Relaxed structures: MoVS3Se

A uniaxial stress strained MoVS3Se along [1-100]. Positive strain is tensile. The atoms and the rest of the lattice relaxed, so that the only stress is the imposed one.

MoVS3Se (P3m1), -0.75% uniaxial strain along [1-100], spin-polarized, relaxed in PBE+D3(BJ) (GPAW):
{"group": "Cm", "cell": {"a": 5.461, "b": 3.183, "c": 12.065, "beta": 90.02}, "sites": [["Mo", "2a", 0.3334, 0, 0.2456], ["S", "2a", 0.1673, 0.5, 0.1165], ["S", "2a", 0.1675, 0.5, 0.3749], ["S", "2a", 0.3325, 0, 0.8799], ["Se", "2a", 0.3326, 0, 0.6222], ["V", "2a", 0.1667, 0.5, 0.7609]]}

MoVS3Se (P3m1), +0.75% uniaxial strain along [1-100], spin-polarized, relaxed in PBE+D3(BJ) (GPAW):
{"group": "Cm", "cell": {"a": 5.544, "b": 3.171, "c": 12.039, "beta": 90.02}, "sites": [["Mo", "2a", 0.1668, 0.5, 0.2457], ["S", "2a", 0.1659, 0.5, 0.8796], ["S", "2a", 0.3339, 0, 0.1168], ["S", "2a", 0.3341, 0, 0.3748], ["Se", "2a", 0.1659, 0.5, 0.6222], ["V", "2a", 0.3333, 0, 0.7608]]}

MoVS3Se (P3m1), +1.5% uniaxial strain along [1-100], spin-polarized, relaxed in PBE+D3(BJ) (GPAW):
{"group": "Cm", "cell": {"a": 5.585, "b": 3.165, "c": 12.025, "beta": 90.03}, "sites": [["Mo", "2a", 0.1669, 0.5, 0.2458], ["S", "2a", 0.1652, 0.5, 0.8795], ["S", "2a", 0.3345, 0, 0.117], ["S", "2a", 0.3348, 0, 0.3748], ["Se", "2a", 0.1652, 0.5, 0.6222], ["V", "2a", 0.3333, 0, 0.7608]]}

MoVS3Se (P3m1), +1.5% uniaxial strain along [1-100], other dimensions held, spin-polarized, relaxed in PBE+D3(BJ) (GPAW):
{"group": "Cm", "cell": {"a": 5.585, "b": 3.177, "c": 12.052, "beta": 90.0}, "sites": [["Mo", "2a", 0.1669, 0.5, 0.2458], ["S", "2a", 0.1653, 0.5, 0.8791], ["S", "2a", 0.3344, 0, 0.1174], ["S", "2a", 0.3345, 0, 0.3744], ["Se", "2a", 0.1656, 0.5, 0.6226], ["V", "2a", 0.3333, 0, 0.7608]]}
